Relaxed structures: HgTe

Biaxial strain was applied to HgTe in the (11-20) plane. Positive strain is tensile. The atoms and the rest of the lattice relaxed, so that the only stress is the imposed one.

HgTe (P63mc), -1.5% biaxial strain in the (11-20) plane, relaxed in LDA (VASP):
{"group": "Cmc2_1", "cell": {"a": 4.635, "b": 7.775, "c": 7.369}, "sites": [["Hg", "4a", 0, 0.3376, 0.0014], ["Te", "4a", 0, 0.3247, 0.6236]]}

HgTe (P63mc), -0.75% biaxial strain in the (11-20) plane, relaxed in LDA (VASP):
{"group": "Cmc2_1", "cell": {"a": 4.595, "b": 7.834, "c": 7.425}, "sites": [["Hg", "4a", 0, 0.3339, 0.0005], ["Te", "4a", 0, 0.3304, 0.6245]]}

HgTe (P63mc), +0.75% biaxial strain in the (11-20) plane, relaxed in LDA (VASP):
{"group": "Cmc2_1", "cell": {"a": 4.521, "b": 7.952, "c": 7.537}, "sites": [["Hg", "4a", 0, 0.333, 0.4988], ["Te", "4a", 0, 0.3359, 0.1262]]}

HgTe (P63mc), +1.5% biaxial strain in the (11-20) plane, relaxed in LDA (VASP):
{"group": "Cmc2_1", "cell": {"a": 4.487, "b": 8.012, "c": 7.594}, "sites": [["Hg", "4a", 0, 0.333, 0.4981], ["Te", "4a", 0, 0.3379, 0.1269]]}

HgTe (P63mc), +1.5% biaxial strain in the (11-20) plane, other dimensions held, relaxed in LDA (VASP):
{"group": "Cmc2_1", "cell": {"a": 4.557, "b": 8.012, "c": 7.594}, "sites": [["Hg", "4a", 0, 0.3332, 0.499], ["Te", "4a", 0, 0.3356, 0.126]]}
